Relaxed structures: Sr2MgRh4Ge3

In Sr2MgRh4Ge3, one Ge atom in 9 (4-fold site) was replaced by Al, Ga or Bi. All runs used one cell of 30 atoms, in which the atoms and the lattice relaxed.

Sr2MgRh4Ge3 (C222), relaxed in r2SCAN:
{"group": "C222", "cell": {"a": 6.005, "b": 6.007, "c": 10.496}, "sites": [["Ge", "2b", 0, 0.5, 0], ["Ge", "4k", 0.25, 0.25, 0.3785], ["Mg", "2a", 0, 0, 0], ["Rh", "2c", 0, 0.5, 0.5], ["Rh", "2d", 0, 0, 0.5], ["Rh", "4k", 0.25, 0.25, 0.1381], ["Sr", "4k", 0.25, 0.25, 0.7463]]}

Sr2MgRh4Ge3 (C222), relaxed in PBEsol:
{"group": "C222", "cell": {"a": 5.964, "b": 5.965, "c": 10.439}, "sites": [["Ge", "2b", 0, 0.5, 0], ["Ge", "4k", 0.25, 0.25, 0.3775], ["Mg", "2a", 0, 0, 0], ["Rh", "2c", 0, 0.5, 0.5], ["Rh", "2d", 0, 0, 0.5], ["Rh", "4k", 0.25, 0.25, 0.1385], ["Sr", "4k", 0.25, 0.25, 0.746]]}

Sr2MgRh4Ge3 (C222), relaxed in HSE06:
{"group": "C222", "cell": {"a": 6.011, "b": 6.012, "c": 10.417}, "sites": [["Ge", "2b", 0, 0.5, 0], ["Ge", "4k", 0.25, 0.25, 0.3796], ["Mg", "2a", 0, 0, 0], ["Rh", "2c", 0, 0.5, 0.5], ["Rh", "2d", 0, 0, 0.5], ["Rh", "4k", 0.25, 0.25, 0.1382], ["Sr", "4k", 0.25, 0.25, 0.7464]]}

Al substituting for Ge (4-fold site) in Sr2MgRh4Ge3 (C222), 1 in 9, relaxed in r2SCAN:
{"group": "C222", "cell": {"a": 6.001, "b": 18.008, "c": 10.532}, "sites": [["Al", "2b", 0, 0.5, 0], ["Ge", "4g", 0, 0.1669, 0], ["Ge", "4k", 0.25, 0.25, 0.3786], ["Ge", "8l", 0.2492, 0.4168, 0.621], ["Mg", "2a", 0, 0, 0], ["Mg", "4g", 0, 0.3336, 0], ["Rh", "2c", 0, 0.5, 0.5], ["Rh", "2d", 0, 0, 0.5], ["Rh", "4h", 0, 0.1666, 0.5], ["Rh", "4h", 0, 0.3333, 0.5], ["Rh", "4k", 0.25, 0.25, 0.1389], ["Rh", "8l", 0.2478, 0.0841, 0.8607], ["Sr", "4k", 0.25, 0.25, 0.7463], ["Sr", "8l", 0.2491, 0.0837, 0.2546]]}

Al substituting for Ge (4-fold site) in Sr2MgRh4Ge3 (C222), 1 in 9, relaxed in PBEsol:
{"group": "C222", "cell": {"a": 5.959, "b": 17.881, "c": 10.48}, "sites": [["Al", "2b", 0, 0.5, 0], ["Ge", "4g", 0, 0.167, 0], ["Ge", "4k", 0.25, 0.25, 0.3775], ["Ge", "8l", 0.2493, 0.4168, 0.6219], ["Mg", "2a", 0, 0, 0], ["Mg", "4g", 0, 0.3336, 0], ["Rh", "2c", 0, 0.5, 0.5], ["Rh", "2d", 0, 0, 0.5], ["Rh", "4h", 0, 0.1666, 0.5], ["Rh", "4h", 0, 0.3332, 0.5], ["Rh", "4k", 0.25, 0.25, 0.1392], ["Rh", "8l", 0.2471, 0.0843, 0.86], ["Sr", "4k", 0.25, 0.25, 0.746], ["Sr", "8l", 0.2494, 0.0836, 0.2549]]}

Al substituting for Ge (4-fold site) in Sr2MgRh4Ge3 (C222), 1 in 9, relaxed in HSE06:
{"group": "C222", "cell": {"a": 6.008, "b": 18.023, "c": 10.453}, "sites": [["Al", "2b", 0, 0.5, 0], ["Ge", "4g", 0, 0.1669, 0], ["Ge", "4k", 0.25, 0.25, 0.3798], ["Ge", "8l", 0.2491, 0.4169, 0.6199], ["Mg", "2a", 0, 0, 0], ["Mg", "4g", 0, 0.3333, 0], ["Rh", "2c", 0, 0.5, 0.5], ["Rh", "2d", 0, 0, 0.5], ["Rh", "4h", 0, 0.1665, 0.5], ["Rh", "4h", 0, 0.3333, 0.5], ["Rh", "4k", 0.25, 0.25, 0.1395], ["Rh", "8l", 0.2485, 0.0839, 0.8607], ["Sr", "4k", 0.25, 0.25, 0.7464], ["Sr", "8l", 0.2487, 0.0838, 0.2546]]}

Ga substituting for Ge (4-fold site) in Sr2MgRh4Ge3 (C222), 1 in 9, relaxed in r2SCAN:
{"group": "C222", "cell": {"a": 6.002, "b": 18.007, "c": 10.524}, "sites": [["Ga", "2b", 0, 0.5, 0], ["Ge", "4g", 0, 0.1671, 0], ["Ge", "4k", 0.25, 0.25, 0.3783], ["Ge", "8l", 0.2498, 0.4166, 0.6208], ["Mg", "2a", 0, 0, 0], ["Mg", "4g", 0, 0.3341, 0], ["Rh", "2c", 0, 0.5, 0.5], ["Rh", "2d", 0, 0, 0.5], ["Rh", "4h", 0, 0.1667, 0.5], ["Rh", "4h", 0, 0.3332, 0.5], ["Rh", "4k", 0.25, 0.25, 0.1384], ["Rh", "8l", 0.2448, 0.0849, 0.8597], ["Sr", "4k", 0.25, 0.25, 0.7464], ["Sr", "8l", 0.2496, 0.4167, 0.254]]}

Ga substituting for Ge (4-fold site) in Sr2MgRh4Ge3 (C222), 1 in 9, relaxed in PBEsol:
{"group": "C222", "cell": {"a": 5.959, "b": 17.879, "c": 10.473}, "sites": [["Ga", "2b", 0, 0.5, 0], ["Ge", "4g", 0, 0.1671, 0], ["Ge", "4k", 0.25, 0.25, 0.3771], ["Ge", "8l", 0.2499, 0.4166, 0.6218], ["Mg", "2a", 0, 0, 0], ["Mg", "4g", 0, 0.3343, 0], ["Rh", "2c", 0, 0.5, 0.5], ["Rh", "2d", 0, 0, 0.5], ["Rh", "4h", 0, 0.1668, 0.5], ["Rh", "4h", 0, 0.3331, 0.5], ["Rh", "4k", 0.25, 0.25, 0.1386], ["Rh", "8l", 0.2445, 0.0849, 0.8591], ["Sr", "4k", 0.25, 0.25, 0.7462], ["Sr", "8l", 0.2495, 0.4168, 0.2543]]}

Ga substituting for Ge (4-fold site) in Sr2MgRh4Ge3 (C222), 1 in 9, relaxed in HSE06:
{"group": "C222", "cell": {"a": 6.008, "b": 18.023, "c": 10.453}, "sites": [["Ga", "2b", 0, 0.5, 0], ["Ge", "4g", 0, 0.1672, 0], ["Ge", "4k", 0.25, 0.25, 0.3795], ["Ge", "8l", 0.2498, 0.4167, 0.6196], ["Mg", "2a", 0, 0, 0], ["Mg", "4g", 0, 0.3339, 0], ["Rh", "2c", 0, 0.5, 0.5], ["Rh", "2d", 0, 0, 0.5], ["Rh", "4h", 0, 0.1667, 0.5], ["Rh", "4h", 0, 0.3332, 0.5], ["Rh", "4k", 0.25, 0.25, 0.139], ["Rh", "8l", 0.2443, 0.085, 0.8592], ["Sr", "4k", 0.25, 0.25, 0.7464], ["Sr", "8l", 0.2498, 0.4167, 0.2541]]}

Bi substituting for Ge (4-fold site) in Sr2MgRh4Ge3 (C222), 1 in 9, relaxed in r2SCAN:
{"group": "C222", "cell": {"a": 6.048, "b": 18.167, "c": 10.56}, "sites": [["Bi", "2b", 0, 0.5, 0], ["Ge", "4g", 0, 0.1702, 0], ["Ge", "4k", 0.25, 0.25, 0.3805], ["Ge", "8l", 0.2483, 0.0836, 0.6198], ["Mg", "2a", 0, 0, 0], ["Mg", "4g", 0, 0.3315, 0], ["Rh", "2c", 0, 0.5, 0.5], ["Rh", "2d", 0, 0, 0.5], ["Rh", "4h", 0, 0.1671, 0.5], ["Rh", "4h", 0, 0.3333, 0.5], ["Rh", "4k", 0.25, 0.25, 0.14], ["Rh", "8l", 0.2285, 0.0907, 0.8557], ["Sr", "4k", 0.25, 0.25, 0.7424], ["Sr", "8l", 0.2475, 0.4163, 0.258]]}

Bi substituting for Ge (4-fold site) in Sr2MgRh4Ge3 (C222), 1 in 9, relaxed in PBEsol:
{"group": "C222", "cell": {"a": 6.001, "b": 18.027, "c": 10.518}, "sites": [["Bi", "2b", 0, 0.5, 0], ["Ge", "4g", 0, 0.1703, 0], ["Ge", "4k", 0.25, 0.25, 0.3792], ["Ge", "8l", 0.2486, 0.0836, 0.6207], ["Mg", "2a", 0, 0, 0], ["Mg", "4g", 0, 0.3316, 0], ["Rh", "2c", 0, 0.5, 0.5], ["Rh", "2d", 0, 0, 0.5], ["Rh", "4h", 0, 0.1671, 0.5], ["Rh", "4h", 0, 0.3332, 0.5], ["Rh", "4k", 0.25, 0.25, 0.1407], ["Rh", "8l", 0.2285, 0.0906, 0.8553], ["Sr", "4k", 0.25, 0.25, 0.7421], ["Sr", "8l", 0.2475, 0.4163, 0.2583]]}

Bi substituting for Ge (4-fold site) in Sr2MgRh4Ge3 (C222), 1 in 9, relaxed in HSE06:
{"group": "C222", "cell": {"a": 6.052, "b": 18.191, "c": 10.472}, "sites": [["Bi", "2b", 0, 0.5, 0], ["Ge", "4g", 0, 0.1706, 0], ["Ge", "4k", 0.25, 0.25, 0.3817], ["Ge", "8l", 0.2481, 0.0836, 0.6189], ["Mg", "2a", 0, 0, 0], ["Mg", "4g", 0, 0.3319, 0], ["Rh", "2c", 0, 0.5, 0.5], ["Rh", "2d", 0, 0, 0.5], ["Rh", "4h", 0, 0.1671, 0.5], ["Rh", "4h", 0, 0.3334, 0.5], ["Rh", "4k", 0.25, 0.25, 0.1397], ["Rh", "8l", 0.2283, 0.0907, 0.8557], ["Sr", "4k", 0.25, 0.25, 0.7424], ["Sr", "8l", 0.2471, 0.4164, 0.2573]]}
